Monoclinic Li4VF8 from first principles

The starting structure is Materials Project mp-753340.

VASP relaxed the atoms and the lattice in PBE+U, with PBE PAW potentials (Li_sv, F, V_pv), a 520 eV cutoff, Gaussian smearing of 0.05 eV, U = 3.25 eV on V d and 5×4×5 k-points along the computed cell's own vectors. r2SCAN was run once at that geometry, with no U, from the same starting spins. The spins are collinear and spin–orbit coupling is left out, so no moment has an orbital part. An atom's moment is the part within a sphere round it, so the atoms' moments needn't add up to the cell's. In a test, such moments on V to Ni lay typically 0.2 to 0.4 μB from measured ordered moments. In a test, a search of spin orders like the one below ended with antiparallel spins for three in four known antiferromagnets, and with parallel ones for seven in eight ferromagnets.

Computing times, on virtual CPUs of a shared Intel Xeon server
Method | k-points | Work | Runs | Total CPU time
PBE+U (VASP) | 5×4×5 | 1 cell of 13 atoms, relaxed | 7 | 29 h
r2SCAN (VASP) | 5×4×5 | 1 cell of 13 atoms, fixed geometry | 1 | 45 min
A total includes any relaxation, mostly from another method's geometry, and further runs for band edges, spin states, other properties or references, whose cells and meshes can differ.

A machine-learned potential finds that the relaxed structure, once disturbed, distorts and gains about 12 meV per atom or more. The PBE+U formation energy is against the pure elements, each relaxed by the same method but with no U on V. It includes the fitted corrections of Wang et al. (2021) that the Materials Project uses: −0.462 eV for each F and −1.700 eV for each V. In a test on known compounds, such values lay typically 0.05 eV per atom from measured enthalpies, and over 0.18 in one case of ten. It doesn't show whether the crystal is stable against other compounds.

Net spin moment of the 13-atom cell: PBE+U gives 1.00 μB, r2SCAN gives 1.00 μB
Formation energy: PBE+U gives −3.126 eV/atom
Volume: PBE+U gives 11.90 Å³ per atom

In PBE+U the state given has parallel spins, and a gap at the computed k-points. Its spins started with sizes of 3 μB on V. The crystal was first relaxed from a start with parallel spins, and two other patterns of signs were then tried at that geometry. The first state is the one given. The nearest other had antiparallel spins that cancel, and lay within 1 meV per atom of V of it, above or below. So small a difference leaves the true order open. The relaxation kept the symmetry of the atoms and their starting spins. Any distortions of under 0.02 Å were then averaged out.

The crystal is monoclinic, P2 (No. 3), with a = 5.102 Å, b = 6.183 Å, c = 5.201 Å, β = 109.4°. These and the sites are of the conventional cell, and the computed one has 13 atoms.

Element | Site | Position | Spin moment in PBE+U (μB) | Spin moment in r2SCAN (μB)
Li | 1b | 0, 0.8335, 1/2 | 0.00 | 0.00
Li | 1d | 1/2, 0.0032, 1/2 | 0.00 | 0.00
Li | 1c | 1/2, 0.7689, 0 | 0.00 | 0.00
Li | 1c | 1/2, 0.1924, 0 | 0.00 | 0.00
F | 2e | 0.7010, 0.5157, 0.2614 | −0.01 | −0.02
F | 2e | 0.7024, 0.9790, 0.2537 | 0.00 | 0.00
F | 2e | 0.2674, 0.7231, 0.2950 | 0.00 | 0.01
F | 2e | 0.2996, 0.2731, 0.2707 | 0.00 | 0.00
V | 1d | 1/2, 0.4939, 1/2 | 0.99 | 0.97